Relaxed structures from a DFT study of Sc on Te's site in TeO2 (P41212)

They can include metastable forms and reference structures, such as a clean host or a free molecule. Learned potentials proposed many of the starting structures, and made any amorphous part.

A periodic cell (32 O, 1 Sc and 15 Te atoms, charge +3), relaxed in DD-RSH-CAM:
48
Lattice="-9.6885 0 0 0 -9.6885 0 -4.8443 -4.8443 7.7035" pbc="T T T"
Te -4.625 -9.466 0.008
Te -9.533 -4.715 0.177
O -7.877 -1.556 0.164
O -3.405 -1.47 0.37
O -3.052 -6.123 0.593
O -8.162 -6.129 0.799
O -3.821 -8.509 1.454
O -4.25 -3.81 1.502
O -1.216 -10.538 1.582
O -9.02 -3.63 1.589
O -8.972 -8.812 1.661
Te -2.747 -2.441 1.804
Te -7.46 -2.324 1.952
Te -2.778 -7.035 2.143
Te -7.464 -7.107 2.211
O -6.184 -10.454 2.482
O -11.177 -5.665 2.638
O -6.36 -5.582 2.8
Te -10.002 -9.669 2.912
O -8.69 -11.127 3.001
O -11.356 -8.241 2.966
O -3.646 -11.4 3.232
O -8.732 -6.83 3.527
O -3.954 -6.656 3.455
Te -5.046 -9.933 3.864
Te -9.961 -5.12 4.014
Te -5.137 -4.874 4.017
O -11.228 -3.573 4.397
O -6.637 -3.596 4.392
O -6.465 -8.511 4.466
O -10.309 -9.868 4.644
O -5.503 -11.021 5.286
O -10.531 -6.006 5.526
O -5.451 -5.784 5.615
Te -11.947 -12.391 5.876
Te -7.087 -12.26 5.9
Te -7.093 -7.526 5.907
Te -12.086 -7.355 6.261
O -8.324 -4.2 6.338
O -13.058 -4.086 6.354
O -8.176 -9.035 6.523
O -13.08 -9.015 6.647
O -10.599 -12.672 7.132
O -5.967 -12.927 7.178
O -5.824 -7.909 7.21
O -10.69 -7.989 7.272
Sc -4.83 -4.823 7.435
Te -9.522 -9.564 7.65

A periodic cell (32 O and 16 Te atoms), relaxed in HSE06:
48
Lattice="-9.6885 0 0 0 -9.6885 0 -4.8443 -4.8443 7.7035" pbc="T T T"
Te -9.521 -9.52 0
Te -9.52 -4.682 0.002
Te -4.674 -4.673 0
O -7.948 -5.99 0.515
O -3.112 -5.996 0.509
O -7.95 -1.155 0.503
O -3.115 -1.154 0.507
O -8.984 -8.418 1.41
O -4.141 -8.414 1.41
O -8.981 -3.569 1.408
O -4.136 -3.566 1.409
Te -7.413 -7.099 1.928
Te -2.576 -7.104 1.921
Te -7.417 -2.259 1.918
Te -2.571 -2.255 1.922
O -10.954 -10.351 2.44
O -6.111 -10.36 2.445
O -10.956 -5.517 2.441
O -6.114 -5.514 2.453
O -8.537 -11.418 3.318
O -3.685 -11.42 3.329
O -8.536 -6.583 3.332
O -3.686 -6.579 3.329
Te -9.837 -9.837 3.847
Te -4.991 -9.837 3.852
Te -9.844 -5.001 3.852
Te -4.99 -4.995 3.856
O -11.424 -8.536 4.375
O -6.577 -8.536 4.375
O -11.428 -3.697 4.372
O -6.574 -3.698 4.385
O -10.355 -10.964 5.249
O -5.513 -10.96 5.256
O -10.359 -6.116 5.26
O -5.505 -6.115 5.26
Te -11.943 -12.259 5.773
Te -7.104 -12.264 5.783
Te -11.948 -7.422 5.78
Te -7.1 -7.418 5.779
O -13.262 -8.985 6.292
O -8.413 -8.98 6.293
O -13.266 -4.138 6.292
O -8.416 -4.136 6.294
O -10.839 -12.795 7.189
O -6.002 -12.796 7.201
O -10.843 -7.957 7.196
O -6.001 -7.961 7.197
Te -9.526 -14.364 7.702

A periodic cell (32 O and 16 Te atoms), relaxed in DD-RSH-CAM:
48
Lattice="-9.6885 0 0 0 -9.6885 0 -4.8443 -4.8443 7.7035" pbc="T T T"
Te -9.492 -9.491 0
Te -9.493 -4.656 0.002
Te -4.646 -4.645 0
O -7.956 -5.959 0.546
O -3.12 -5.964 0.539
O -7.959 -1.123 0.533
O -3.122 -1.119 0.537
O -8.972 -8.386 1.384
O -4.132 -8.383 1.382
O -8.969 -3.541 1.382
O -4.125 -3.533 1.38
Te -7.438 -7.074 1.929
Te -2.599 -7.078 1.92
Te -7.442 -2.231 1.92
Te -2.595 -2.227 1.924
O -10.98 -10.359 2.469
O -6.137 -10.371 2.474
O -10.983 -5.528 2.47
O -6.142 -5.525 2.481
O -8.564 -11.403 3.292
O -3.712 -11.405 3.303
O -8.562 -6.567 3.308
O -3.713 -6.567 3.302
Te -9.86 -9.857 3.849
Te -5.016 -9.86 3.852
Te -9.868 -5.024 3.852
Te -5.012 -5.016 3.854
O -11.412 -8.558 4.401
O -6.561 -8.558 4.4
O -11.412 -3.719 4.396
O -6.559 -3.721 4.411
O -10.369 -10.988 5.222
O -5.527 -10.982 5.229
O -10.373 -6.139 5.233
O -5.515 -6.137 5.233
Te -11.919 -12.282 5.774
Te -7.075 -12.287 5.783
Te -11.923 -7.443 5.783
Te -7.072 -7.439 5.779
O -13.228 -8.976 6.321
O -8.378 -8.969 6.322
O -13.232 -4.127 6.319
O -8.386 -4.125 6.321
O -10.804 -12.8 7.158
O -5.969 -12.803 7.17
O -10.809 -7.964 7.164
O -5.965 -7.967 7.165
Te -9.5 -14.337 7.701
